Co5RhPt2 (P3m1)

This crystal was derived from Ru5RhPt2 (P3m1; itself made from Ru by substitution) by replacing Ru by Fe, then replacing Fe by Co.

Method
r2SCAN: meta-GGA DFT (VASP), gave the structure
PBEsol: plane-wave DFT (VASP), relaxed for itself
MACE-MPA-0: machine-learned potential, relaxed for itself

Computing times, on virtual CPUs of a shared Intel Xeon server
Method | k-points | One run
r2SCAN (VASP) | 15×15×2 | not given
PBEsol (VASP) | 15×15×2 | not given
MACE-MPA-0 | n/a | under 1 s on 1 CPU
PBEsol+DMFT (w2dynamics) | 18×18×2 | 16 min on 16 CPUs
One run is the wall time to compute the 8-atom cell from scratch, at fixed geometry with those k-points, plus any analysis of its bands, orbitals and charges, which differs between methods. DMFT's k-points and times are for primitive cells, which can have fewer atoms, and one run covers its bands and all the iterations of its loop.

r2SCAN tends to overstate a metal's moments. The density of states is a broadened average over interpolated bands, and can be 20% or more from the value at the Fermi level itself. The spins were started parallel, and another order may lie lower.

Structure
The crystal is trigonal (P3m1). Its primitive cell in extended XYZ format, in Å:
8
Lattice="1.3203 0 2.2869 1.3203 0 -2.2869 0 16.7552 0" pbc="T T T"
Co 1.32 3.201 0.762
Co 1.32 5.123 -0.762
Co 1.32 7.023 0.762
Co 1.32 13.884 -0.762
Co 1.32 15.769 0.762
Rh 1.32 1.117 -0.762
Pt 1.32 9.169 -0.762
Pt 1.32 11.736 0.762

Properties
Property | r2SCAN | PBEsol | MACE-MPA-0
Formation energy (eV/atom) | −0.006 | 0.050 | 0.038
Spin moment per atom (μB) | 1.36 | 1.22 | n/a
Volume per atom (Å³) | 12.65 | 12.29 | 12.93
Bulk modulus (GPa) | n/a | n/a | 219
Density of states at E_F (states/eV per atom) | 0.79 | 0.95 | n/a

It has no band gap in r2SCAN, and the states at the Fermi level are mainly Co d. r2SCAN-L in the program VASP has no result, as it failed a test of convergence. Dynamical mean-field theory (PBEsol+DMFT in w2dynamics; U = 7.3 eV and J = 0.88 eV on Co d; U = 4.5 eV and J = 0.67 eV on Rh d) describes the paramagnet at 600 K. Such results depend on U and J. The paramagnet is a metal whose quasiparticles are damped, so its mass enhancement is rough. It has a mass enhancement of 2.7 and unscreened d moments of up to 1.3 μB.

Stability
At 0 K, MACE-MPA-0 finds no imaginary vibration at the zone centre.